Relaxed structures: NbTi3C4

In NbTi3C4, one C atom in 16 (next to 6 Ti) was replaced by N, P or Cl. All runs used one cell of 32 atoms, in which the atoms and the lattice relaxed.

NbTi3C4 (R-3m), relaxed in PBE (Quantum ESPRESSO):
{"group": "R-3m", "cell": {"a": 3.096, "c": 30.233}, "sites": [["C", "6c", 0, 0, 0.1254], ["C", "6c", 0, 0, 0.3764], ["Nb", "3a", 0, 0, 0], ["Ti", "3b", 0, 0, 0.5], ["Ti", "6c", 0, 0, 0.2485]]}

N substituting for C (next to 6 Ti) in NbTi3C4 (R-3m), 1 in 16, relaxed in PBE (Quantum ESPRESSO):
{"group": "R3m", "cell": {"a": 6.181, "c": 30.221}, "sites": [["C", "3a", 0, 0, 0.3769], ["C", "3a", 0, 0, 0.6234], ["C", "3a", 0, 0, 0.8741], ["C", "9b", 0.0002, 0.5001, 0.1255], ["C", "9b", 0.0002, 0.5001, 0.6235], ["C", "9b", 0.0009, 0.5004, 0.8743], ["C", "9b", 0.167, 0.3339, 0.71], ["N", "3a", 0, 0, 0.1254], ["Nb", "3a", 0, 0, 0.0001], ["Nb", "9b", 0.0003, 0.5001, 0.9999], ["Ti", "3a", 0, 0, 0.2486], ["Ti", "3a", 0, 0, 0.5], ["Ti", "3a", 0, 0, 0.7514], ["Ti", "9b", 0.0001, 0.5001, 0.5002], ["Ti", "9b", 0.1667, 0.3334, 0.5821], ["Ti", "9b", 0.167, 0.334, 0.0847]]}

P substituting for C (next to 6 Ti) in NbTi3C4 (R-3m), 1 in 16, relaxed in PBE (Quantum ESPRESSO):
{"group": "R3m", "cell": {"a": 6.249, "c": 30.555}, "sites": [["C", "3a", 0, 0, 0.3747], ["C", "3a", 0, 0, 0.6233], ["C", "3a", 0, 0, 0.8762], ["C", "9b", 0, 0.5, 0.1254], ["C", "9b", 0.0005, 0.5003, 0.6235], ["C", "9b", 0.0008, 0.5004, 0.3756], ["C", "9b", 0.1671, 0.3343, 0.2085], ["Nb", "3a", 0, 0, 0.9994], ["Nb", "9b", 0.1677, 0.3355, 0.3323], ["P", "3a", 0, 0, 0.1256], ["Ti", "3a", 0, 0, 0.249], ["Ti", "3a", 0, 0, 0.5003], ["Ti", "3a", 0, 0, 0.7513], ["Ti", "9b", 0.0038, 0.5019, 0.2499], ["Ti", "9b", 0.0173, 0.5087, 0.5033], ["Ti", "9b", 0.1756, 0.3511, 0.0816]]}

Cl substituting for C (next to 6 Ti) in NbTi3C4 (R-3m), 1 in 16, relaxed in PBE (Quantum ESPRESSO):
{"group": "R3m", "cell": {"a": 6.255, "c": 30.509}, "sites": [["C", "3a", 0, 0, 0.3742], ["C", "3a", 0, 0, 0.623], ["C", "3a", 0, 0, 0.8763], ["C", "9b", 0.0001, 0.5, 0.1255], ["C", "9b", 0.0009, 0.5005, 0.6234], ["C", "9b", 0.0014, 0.5007, 0.8747], ["C", "9b", 0.1671, 0.3342, 0.7095], ["Cl", "3a", 0, 0, 0.1254], ["Nb", "3a", 0, 0, 0.9998], ["Nb", "9b", 0.1674, 0.3349, 0.3321], ["Ti", "3a", 0, 0, 0.2487], ["Ti", "3a", 0, 0, 0.4998], ["Ti", "3a", 0, 0, 0.7516], ["Ti", "9b", 0.0048, 0.5024, 0.2506], ["Ti", "9b", 0.0236, 0.5118, 0.5046], ["Ti", "9b", 0.1794, 0.3588, 0.08]]}
